Relaxed structures from a DFT study of B on Sb's site in AlSb (F-43m)

They can include metastable forms and reference structures, such as a clean host or a free molecule. Learned potentials proposed many of the starting structures, and made any amorphous part.

A periodic cell (Al27BSb26, charge -2), relaxed in r2SCAN+rVV10:
54
Lattice="9.2372 0 -9.2372 0 9.2372 -9.2372 9.2372 9.2372 0" pbc="T T T"
Al 15.407 15.42 -18.457
Al 9.565 9.547 -18.16
Al 12.035 12.006 -18.189
Sb 13.791 13.791 -17.027
Sb 17.013 17.017 -16.977
B 10.786 10.817 -16.946
Al 11.994 9.539 -15.733
Al 9.526 12.002 -15.706
Al 9.221 6.191 -15.385
Al 6.194 9.221 -15.386
Al 15.346 12.323 -15.411
Al 12.322 15.337 -15.415
Sb 13.774 10.722 -13.956
Sb 10.813 7.777 -13.938
Sb 7.759 10.822 -13.928
Sb 10.706 13.79 -13.948
Sb 16.937 13.831 -13.87
Sb 13.849 16.914 -13.878
Al 9.219 9.222 -12.359
Al 12.316 12.324 -12.388
Al 9.237 3.084 -12.277
Al 12.285 6.176 -12.327
Al 3.104 9.219 -12.294
Al 15.4 9.3 -12.332
Al 6.164 12.307 -12.323
Al 9.277 15.412 -12.327
Al 15.393 15.372 -12.327
Sb 7.702 7.679 -10.784
Sb 13.869 7.714 -10.801
Sb 10.774 10.78 -10.813
Sb 13.85 13.83 -10.786
Sb 7.703 13.88 -10.789
Sb 10.846 4.549 -10.718
Sb 17.018 10.725 -10.704
Sb 4.562 10.822 -10.726
Sb 10.746 17.012 -10.714
Al 9.235 6.099 -9.255
Al 3.097 6.188 -9.262
Al 6.128 9.22 -9.266
Al 12.315 9.243 -9.251
Al 6.205 3.083 -9.25
Al 9.243 12.32 -9.248
Sb 10.777 7.679 -7.715
Sb 4.549 7.774 -7.673
Sb 7.681 10.779 -7.717
Sb 13.876 10.775 -7.703
Sb 10.778 13.882 -7.705
Sb 7.766 4.552 -7.644
Al 6.157 6.173 -6.196
Al 9.244 9.243 -6.176
Al 12.315 12.315 -6.168
Sb 4.619 4.635 -4.626
Sb 7.695 7.711 -4.624
Sb 10.783 10.773 -4.607

A periodic cell (Al27BSb26), relaxed in r2SCAN+rVV10:
54
Lattice="9.2372 0 -9.2372 0 9.2372 -9.2372 9.2372 9.2372 0" pbc="T T T"
Al 9.813 9.794 -18.136
Sb 17.248 17.239 -16.89
B 11.074 11.091 -16.756
Sb 13.091 13.062 -16.815
Al 12.13 9.548 -15.622
Al 9.556 12.144 -15.602
Al 9.263 6.175 -15.383
Al 6.195 9.276 -15.39
Sb 13.845 16.797 -14.057
Sb 16.801 13.832 -14.027
Sb 10.814 7.796 -13.921
Sb 7.778 10.844 -13.912
Sb 13.815 10.664 -13.745
Sb 10.669 13.825 -13.729
Al 15.352 15.358 -12.388
Al 9.225 9.244 -12.338
Al 12.324 12.314 -12.262
Al 15.477 9.253 -12.19
Al 9.247 15.484 -12.169
Sb 10.685 4.587 -10.916
Sb 7.664 7.665 -10.86
Sb 4.588 10.685 -10.928
Sb 13.877 13.861 -10.751
Sb 13.827 7.684 -10.719
Sb 10.759 10.765 -10.745
Sb 17.093 10.801 -10.658
Sb 7.673 13.83 -10.691
Sb 10.834 17.09 -10.662
Al 9.181 6.11 -9.307
Al 6.118 9.192 -9.313
Al 6.229 3.122 -9.218
Al 3.132 6.206 -9.223
Al 12.307 9.258 -9.181
Al 9.259 12.302 -9.166
Sb 10.735 7.639 -7.756
Sb 4.593 7.788 -7.652
Sb 7.646 10.726 -7.742
Sb 13.889 10.803 -7.704
Sb 10.806 13.888 -7.695
Sb 7.786 4.592 -7.626
Al 12.146 5.982 -6.2
Al 6.186 6.195 -6.158
Al 9.208 9.192 -6.194
Al 6 12.148 -6.189
Al 12.323 12.315 -6.168
Sb 10.756 10.748 -4.685
Sb 4.625 4.646 -4.647
Sb 7.707 7.703 -4.556
Al 12.326 9.118 -3.243
Al 9.129 12.306 -3.227
Al 6.157 3.106 -3.123
Al 3.077 6.174 -3.126
Al 2.633 2.63 -0.272
Al 6.588 6.611 -0.18

A periodic cell (Al64BSb63, charge -2), relaxed in r2SCAN+rVV10:
128
Lattice="-12.3163 0 12.3163 0 12.3163 12.3163 -12.3163 12.3163 0" pbc="T T T"
Al -6.144 3.07 3.076
Al -9.243 6.168 3.073
Al -12.322 9.278 3.087
Al -15.347 12.305 3.087
Sb -10.735 10.859 4.531
Sb -13.77 13.893 4.535
Sb -4.607 4.616 4.618
Sb -7.7 7.707 4.616
Al -9.262 9.28 6.114
Al -12.324 12.304 6.109
Al -15.352 15.369 6.117
Al -9.241 3.07 6.173
Al -12.318 6.157 6.166
Al -6.16 6.156 6.155
Al -18.467 12.306 6.165
Sb -7.697 4.616 7.709
Sb -10.76 7.695 7.697
Sb -4.618 7.701 7.696
Sb -13.85 10.774 7.689
Sb -7.699 10.778 7.685
Sb -16.934 13.866 7.698
Sb -10.78 13.852 7.668
Sb -13.855 16.935 7.688
Al -12.321 9.224 9.232
Al -6.158 9.244 9.239
Al -15.402 12.305 9.23
Al -9.246 12.32 9.22
Al -12.312 15.387 9.221
Al -15.39 18.477 9.239
Al -12.317 3.074 9.287
Al -9.261 6.113 9.28
Al -21.545 12.304 9.286
Al -18.515 15.369 9.279
Sb -13.848 7.679 10.783
Sb -7.697 7.689 10.774
Sb -16.942 10.774 10.782
Sb -10.775 10.77 10.771
Sb -4.606 10.779 10.78
Sb -7.696 13.848 10.772
Sb -13.859 13.854 10.77
Sb -16.942 16.934 10.774
Sb -10.78 16.933 10.772
Sb -13.851 20.026 10.78
Sb -10.733 4.528 10.861
Sb -20.096 13.893 10.861
Al -15.346 3.075 12.314
Al -12.318 6.102 12.313
Al -18.467 6.157 12.313
Al -15.399 9.223 12.311
Al -9.244 9.22 12.321
Al -21.545 9.279 12.309
Al -18.522 12.304 12.308
Al -12.32 12.31 12.312
Al -6.145 12.32 12.324
Al -15.409 15.386 12.318
Al -9.234 15.394 12.311
Al -18.516 18.431 12.336
Al -12.309 18.485 12.322
Al -15.348 21.599 12.342
Al -24.311 12.628 12.637
Al -21.863 15.076 12.628
Sb -20.097 16.846 13.809
Sb -16.933 20.012 13.836
Sb -13.764 23.177 13.818
Sb -13.771 4.527 13.897
Sb -16.935 7.695 13.871
Sb -10.775 7.667 13.854
Sb -13.859 10.769 13.855
Sb -7.694 10.768 13.853
Sb -20.1 10.859 13.896
Sb -4.593 13.85 13.861
B -23.091 13.864 13.855
Sb -16.962 13.851 13.851
Sb -10.776 13.852 13.856
Sb -13.859 16.933 13.85
Sb -7.696 16.932 13.859
Sb -10.776 20.038 13.856
Al -21.873 12.627 15.074
Al -24.321 15.075 15.082
Al -15.352 6.113 15.37
Al -12.309 9.22 15.387
Al -18.518 9.278 15.37
Al -15.409 12.319 15.385
Al -9.233 12.308 15.398
Al -18.524 15.395 15.395
Al -12.321 15.395 15.398
Al -21.55 18.417 15.396
Al -15.403 18.475 15.396
Al -18.469 21.539 15.398
Sb -20.101 13.808 16.844
Sb -23.139 16.846 16.848
Sb -13.857 7.689 16.933
Sb -16.945 10.777 16.931
Sb -10.777 10.767 16.937
Sb -13.858 13.847 16.936
Sb -7.694 13.853 16.939
Sb -16.942 16.92 16.925
Sb -10.773 16.932 16.937
Sb -20.021 19.996 16.926
Sb -13.851 20.013 16.929
Sb -16.926 23.091 16.928
Al -18.518 12.34 18.428
Al -21.552 15.394 18.42
Al -24.61 18.431 18.429
Al -15.391 9.244 18.473
Al -12.306 12.319 18.486
Al -15.401 15.392 18.48
Al -18.475 18.464 18.471
Al -21.548 21.539 18.478
Al -15.396 21.544 18.475
Sb -13.851 10.779 20.026
Sb -16.935 13.835 20.013
Sb -10.771 13.849 20.04
Sb -20.023 16.919 20.002
Sb -13.846 16.917 20.023
Sb -23.11 20.011 20.013
Sb -16.933 20 20.015
Sb -20.019 23.091 20.022
Al -18.47 15.393 21.546
Al -21.551 18.474 21.543
Al -15.349 12.341 21.598
Al -15.392 18.461 21.556
Al -18.473 21.544 21.552
Al -24.605 21.598 21.598
Sb -16.926 16.918 23.102
Sb -20.02 20.013 23.097
Sb -13.765 13.808 23.183
Sb -23.131 23.177 23.183

A periodic cell (Al27BSb26), relaxed in HSE06:
54
Lattice="9.2372 0 -9.2372 0 9.2372 -9.2372 9.2372 9.2372 0" pbc="T T T"
Al 9.799 9.78 -18.152
Sb 17.243 17.239 -16.885
B 11.057 11.074 -16.76
Sb 13.085 13.055 -16.782
Al 12.135 9.545 -15.625
Al 9.552 12.149 -15.606
Al 9.268 6.18 -15.377
Al 6.195 9.277 -15.383
Sb 16.811 13.833 -14.019
Sb 13.845 16.804 -14.043
Sb 10.824 7.8 -13.92
Sb 7.784 10.849 -13.915
Sb 13.811 10.659 -13.746
Sb 10.665 13.82 -13.73
Al 15.356 15.357 -12.385
Al 9.225 9.239 -12.345
Al 12.326 12.316 -12.268
Al 15.478 9.255 -12.196
Al 9.249 15.487 -12.177
Sb 10.682 4.583 -10.907
Sb 7.667 7.668 -10.857
Sb 4.583 10.682 -10.918
Sb 10.76 10.763 -10.756
Sb 13.875 13.863 -10.754
Sb 13.819 7.7 -10.73
Sb 17.087 10.795 -10.66
Sb 7.69 13.824 -10.704
Sb 10.83 17.087 -10.666
Al 9.177 6.108 -9.304
Al 6.114 9.185 -9.308
Al 6.23 3.123 -9.226
Al 3.132 6.21 -9.228
Al 12.3 9.261 -9.175
Al 9.266 12.295 -9.164
Sb 10.73 7.638 -7.75
Sb 7.642 10.725 -7.742
Sb 13.898 10.804 -7.706
Sb 10.806 13.896 -7.697
Sb 7.782 4.589 -7.63
Sb 4.589 7.784 -7.648
Al 12.14 5.989 -6.183
Al 6.19 6.196 -6.162
Al 9.208 9.197 -6.193
Al 6.007 12.14 -6.171
Al 12.321 12.312 -6.174
Sb 4.627 4.644 -4.654
Sb 10.755 10.752 -4.682
Sb 7.708 7.708 -4.56
Al 12.321 9.121 -3.236
Al 9.129 12.301 -3.217
Al 6.153 3.098 -3.124
Al 3.075 6.165 -3.127
Al 2.637 2.633 -0.259
Al 6.62 6.643 -0.232

A periodic cell (Al27BSb26, charge -2), relaxed in HSE06:
54
Lattice="9.2372 0 -9.2372 0 9.2372 -9.2372 9.2372 9.2372 0" pbc="T T T"
Al 15.403 15.412 -18.458
Al 9.561 9.545 -18.164
Al 12.03 12.006 -18.194
Sb 13.792 13.795 -17.004
Sb 17.005 17.007 -16.97
B 10.784 10.811 -16.945
Al 11.999 9.539 -15.729
Al 9.528 12.004 -15.704
Al 9.224 6.184 -15.389
Al 6.187 9.223 -15.39
Al 15.355 12.322 -15.41
Al 12.319 15.348 -15.409
Sb 10.805 7.767 -13.933
Sb 13.783 10.734 -13.948
Sb 7.755 10.813 -13.925
Sb 10.723 13.793 -13.939
Sb 16.937 13.836 -13.869
Sb 13.851 16.919 -13.873
Al 9.222 9.224 -12.358
Al 12.317 12.32 -12.378
Al 9.238 3.085 -12.284
Al 12.29 6.172 -12.328
Al 3.098 9.222 -12.298
Al 15.398 9.292 -12.329
Al 6.162 12.307 -12.326
Al 9.275 15.412 -12.329
Al 15.395 15.376 -12.329
Sb 7.702 7.683 -10.787
Sb 13.866 7.71 -10.796
Sb 10.772 10.78 -10.806
Sb 13.852 13.836 -10.79
Sb 7.704 13.877 -10.792
Sb 10.831 4.559 -10.722
Sb 17.011 10.738 -10.712
Sb 4.568 10.81 -10.731
Sb 10.755 17.005 -10.72
Al 6.198 3.084 -9.252
Al 9.233 6.11 -9.252
Al 3.096 6.183 -9.262
Al 6.133 9.221 -9.263
Al 12.317 9.243 -9.251
Al 9.241 12.321 -9.249
Sb 7.762 4.555 -7.658
Sb 10.778 7.686 -7.715
Sb 4.555 7.767 -7.683
Sb 7.688 10.777 -7.715
Sb 13.87 10.778 -7.704
Sb 10.779 13.874 -7.707
Al 6.16 6.171 -6.197
Al 9.243 9.239 -6.173
Al 12.318 12.318 -6.167
Sb 4.622 4.636 -4.628
Sb 7.694 7.71 -4.624
Sb 10.783 10.776 -4.615

A periodic cell (Al27BSb26, charge -1, net moment 1 μB), relaxed in HSE06:
54
Lattice="9.2372 0 -9.2372 0 9.2372 -9.2372 9.2372 9.2372 0" pbc="T T T"
Al 15.397 15.412 -18.453
Al 9.556 9.544 -18.168
Al 12.018 12.023 -18.19
Sb 13.79 13.783 -16.998
Sb 17.001 16.996 -16.971
B 10.784 10.791 -16.946
Al 12.005 9.539 -15.724
Al 9.537 12.022 -15.713
Al 9.224 6.184 -15.393
Al 6.185 9.236 -15.396
Al 15.353 12.323 -15.404
Al 12.321 15.359 -15.409
Sb 10.805 7.755 -13.932
Sb 13.784 10.719 -13.944
Sb 7.756 10.811 -13.93
Sb 10.73 13.784 -13.94
Sb 16.932 13.834 -13.867
Sb 13.852 16.92 -13.873
Al 9.225 9.237 -12.36
Al 12.321 12.321 -12.375
Al 9.232 3.09 -12.284
Al 12.292 6.175 -12.325
Al 3.096 9.238 -12.299
Al 15.399 9.285 -12.327
Al 9.273 15.411 -12.33
Al 15.395 15.389 -12.329
Sb 7.702 7.685 -10.788
Sb 13.865 7.699 -10.792
Sb 10.775 10.773 -10.802
Sb 13.855 13.833 -10.794
Sb 7.701 13.871 -10.788
Sb 10.827 4.55 -10.722
Sb 17.01 10.724 -10.713
Sb 4.565 10.814 -10.73
Sb 10.755 16.995 -10.725
Al 6.199 3.089 -9.256
Al 9.236 6.125 -9.253
Al 3.096 6.185 -9.263
Al 6.134 9.239 -9.262
Al 12.317 9.244 -9.249
Al 9.24 12.324 -9.249
Sb 7.766 4.549 -7.665
Sb 10.777 7.685 -7.71
Sb 4.561 7.757 -7.685
Sb 7.689 10.775 -7.711
Sb 13.869 10.776 -7.709
Sb 10.779 13.868 -7.709
Al 6.165 6.174 -6.197
Al 9.242 9.247 -6.169
Al 12.318 12.324 -6.17
Sb 4.622 4.631 -4.63
Sb 7.698 7.7 -4.623
Sb 10.781 10.778 -4.614
Al 6.163 3.082 -3.091

A periodic cell (Al27BSb26), relaxed in DD-RSH-CAM:
54
Lattice="9.2372 0 -9.2372 0 9.2372 -9.2372 9.2372 9.2372 0" pbc="T T T"
Al 9.8 9.782 -18.148
Sb 17.244 17.239 -16.886
B 11.059 11.077 -16.758
Sb 13.093 13.061 -16.793
Al 12.135 9.545 -15.625
Al 9.552 12.149 -15.605
Al 9.267 6.18 -15.377
Al 6.196 9.277 -15.384
Sb 16.81 13.833 -14.02
Sb 13.845 16.802 -14.046
Sb 10.825 7.801 -13.921
Sb 7.784 10.85 -13.915
Sb 13.811 10.658 -13.748
Sb 10.664 13.822 -13.73
Al 15.355 15.358 -12.385
Al 9.224 9.24 -12.346
Al 12.326 12.316 -12.269
Al 15.479 9.255 -12.194
Al 9.248 15.488 -12.174
Sb 10.683 4.584 -10.908
Sb 7.667 7.668 -10.858
Sb 4.584 10.682 -10.919
Sb 10.76 10.763 -10.757
Sb 13.875 13.863 -10.753
Sb 13.818 7.698 -10.728
Sb 17.09 10.793 -10.657
Sb 7.687 13.823 -10.701
Sb 10.829 17.09 -10.664
Al 9.176 6.107 -9.304
Al 6.114 9.184 -9.308
Al 6.232 3.122 -9.226
Al 3.132 6.211 -9.229
Al 12.301 9.262 -9.175
Al 9.266 12.296 -9.163
Sb 10.731 7.637 -7.752
Sb 7.642 10.725 -7.742
Sb 13.899 10.805 -7.707
Sb 10.807 13.897 -7.696
Sb 7.782 4.589 -7.627
Sb 4.589 7.784 -7.646
Al 12.144 5.988 -6.188
Al 6.19 6.196 -6.162
Al 9.209 9.197 -6.194
Al 6.007 12.144 -6.175
Al 12.321 12.311 -6.174
Sb 4.627 4.645 -4.655
Sb 10.755 10.752 -4.68
Sb 7.708 7.708 -4.559
Al 12.322 9.119 -3.238
Al 9.127 12.301 -3.218
Al 6.153 3.099 -3.123
Al 3.075 6.166 -3.127
Al 2.634 2.63 -0.262
Al 6.608 6.631 -0.216

A periodic cell (Al27BSb26, charge -2), relaxed in DD-RSH-CAM:
54
Lattice="9.2372 0 -9.2372 0 9.2372 -9.2372 9.2372 9.2372 0" pbc="T T T"
Al 15.403 15.413 -18.458
Al 9.561 9.544 -18.163
Al 12.031 12.005 -18.195
Sb 13.792 13.795 -17.008
Sb 17.006 17.009 -16.972
B 10.784 10.812 -16.945
Al 11.998 9.538 -15.729
Al 9.527 12.004 -15.703
Al 9.224 6.184 -15.389
Al 6.187 9.223 -15.389
Al 15.354 12.322 -15.41
Al 12.318 15.347 -15.409
Sb 10.807 7.769 -13.934
Sb 13.782 10.732 -13.95
Sb 7.755 10.815 -13.925
Sb 10.719 13.793 -13.94
Sb 16.937 13.835 -13.869
Sb 13.851 16.918 -13.874
Al 9.222 9.223 -12.359
Al 12.317 12.321 -12.379
Al 9.238 3.084 -12.283
Al 12.29 6.172 -12.328
Al 3.099 9.222 -12.298
Al 15.398 9.293 -12.33
Al 6.162 12.308 -12.326
Al 9.275 15.413 -12.329
Al 15.395 15.376 -12.329
Sb 7.703 7.683 -10.787
Sb 13.866 7.711 -10.796
Sb 10.773 10.78 -10.807
Sb 13.851 13.835 -10.79
Sb 7.704 13.878 -10.792
Sb 10.834 4.558 -10.721
Sb 17.013 10.735 -10.711
Sb 4.568 10.812 -10.731
Sb 10.753 17.006 -10.719
Al 6.2 3.084 -9.252
Al 9.233 6.109 -9.252
Al 3.097 6.184 -9.263
Al 6.133 9.221 -9.264
Al 12.316 9.243 -9.251
Al 9.241 12.32 -9.248
Sb 7.763 4.554 -7.655
Sb 10.778 7.685 -7.715
Sb 4.554 7.768 -7.681
Sb 7.687 10.777 -7.715
Sb 13.871 10.778 -7.704
Sb 10.779 13.876 -7.707
Al 6.16 6.172 -6.197
Al 9.243 9.239 -6.173
Al 12.318 12.317 -6.167
Sb 4.622 4.637 -4.628
Sb 7.694 7.71 -4.624
Sb 10.783 10.777 -4.614

A periodic cell (Al27BSb26, charge -1, net moment 1 μB), relaxed in DD-RSH-CAM:
54
Lattice="9.2372 0 -9.2372 0 9.2372 -9.2372 9.2372 9.2372 0" pbc="T T T"
Al 15.398 15.412 -18.453
Al 9.556 9.543 -18.167
Al 12.019 12.023 -18.191
Sb 13.79 13.782 -17.001
Sb 17.002 16.997 -16.973
B 10.784 10.791 -16.946
Al 12.004 9.538 -15.724
Al 9.537 12.021 -15.713
Al 9.223 6.185 -15.392
Al 6.186 9.236 -15.395
Al 15.351 12.323 -15.404
Al 12.321 15.357 -15.409
Sb 10.807 7.756 -13.932
Sb 13.783 10.716 -13.946
Sb 7.757 10.814 -13.93
Sb 10.726 13.784 -13.941
Sb 16.932 13.833 -13.867
Sb 13.851 16.919 -13.873
Al 9.225 9.237 -12.361
Al 12.321 12.321 -12.377
Al 9.232 3.09 -12.283
Al 12.292 6.175 -12.326
Al 3.097 9.238 -12.298
Al 15.399 9.286 -12.327
Al 9.274 15.411 -12.33
Al 15.395 15.389 -12.329
Sb 7.702 7.685 -10.787
Sb 13.866 7.7 -10.792
Sb 10.775 10.774 -10.803
Sb 13.855 13.832 -10.794
Sb 7.701 13.872 -10.787
Sb 10.83 4.55 -10.721
Sb 17.012 10.721 -10.711
Sb 4.564 10.816 -10.73
Sb 10.753 16.996 -10.724
Al 6.201 3.089 -9.257
Al 9.236 6.124 -9.253
Al 3.097 6.186 -9.263
Al 6.133 9.239 -9.262
Al 12.317 9.244 -9.249
Al 9.24 12.324 -9.249
Sb 7.767 4.548 -7.662
Sb 10.777 7.684 -7.71
Sb 4.56 7.758 -7.683
Sb 7.688 10.775 -7.711
Sb 13.87 10.776 -7.709
Sb 10.779 13.869 -7.709
Al 6.165 6.174 -6.197
Al 9.242 9.247 -6.169
Al 12.318 12.324 -6.17
Sb 4.622 4.632 -4.63
Sb 7.697 7.701 -4.623
Sb 10.781 10.778 -4.613
Al 6.163 3.082 -3.091
